Computed properties of Mo2CuB2 (Immm)

This crystal was derived from Mo2CoB2 (Immm) by replacing Co by Cu.

The geometry is from r2SCAN (500 eV cutoff) under symmetry constraints. Values from PBEsol follow a separate relaxation.

Computing times, on virtual CPUs of a shared AMD EPYC server
Method | k-points | One run
r2SCAN | 14×14×14 | 85 s on 1 CPU
PBEsol | 14×14×14 | 54 s on 1 CPU
r2SCAN+SOC | 14×14×14 | 72 s on 2 CPUs
HSE06 | 11×11×11 | 34 s on 8 CPUs
One run is the wall time to compute the 5-atom cell from scratch, at fixed geometry with those k-points, plus any analysis of its bands, orbitals and charges, which differs between methods.

The plasma energy is the unscreened one, from the bands' slopes on the Fermi surface, which was sampled on a fine grid of its own, and not on the k-mesh. It is not the plasmon's energy, which is shifted by transitions between bands. Among metals that have been measured, Drude fits to optical data mostly come within 10% of such values for simple and noble metals. They are up to about 40% lower for transition metals and their compounds, and lower still for strongly correlated ones. The mean over directions is a root mean square. The resistivity is only the part that phonons cause in a perfect, ordered crystal, by the Boltzmann equation with harmonic phonons and no thermal expansion. In tests, half of 74 compounds measured 1.1 to 2 times r2SCAN's value, or 1.2 to 2.1 times PBEsol's, in part from their defects. A quarter measured more, carbides often several times as much, and a few about a third less than was computed. The mean over directions is the inverse of the mean conductivity, and is near a polycrystal's value.

Formation energy (eV/atom): r2SCAN gives −0.294, PBEsol gives −0.331
Volume per atom (Å³): r2SCAN gives 10.46, PBEsol gives 10.32
Resistivity from phonons at 300 K (mean over directions), in μΩ cm: r2SCAN gives 17.0, PBEsol gives 16.8
Drude plasma energy (mean over directions), in eV: r2SCAN gives 4.71, PBEsol gives 4.67

It has no band gap in r2SCAN, and the states at the Fermi level are mainly Mo d. It has none in HSE06 either.

At 0 K, r2SCAN finds no imaginary vibration in a supercell of 625 atoms.

The crystal is orthorhombic (Immm). Its primitive cell in extended XYZ format, in Å:
5
Lattice="-1.5942 2.2995 3.5664 1.5942 -2.2995 3.5664 1.5942 2.2995 -3.5664" pbc="T T T"
B 0 1.406 0
B 0 3.193 0
Cu 1.594 0 0
Mo 0 0 2.139
Mo 0 0 4.994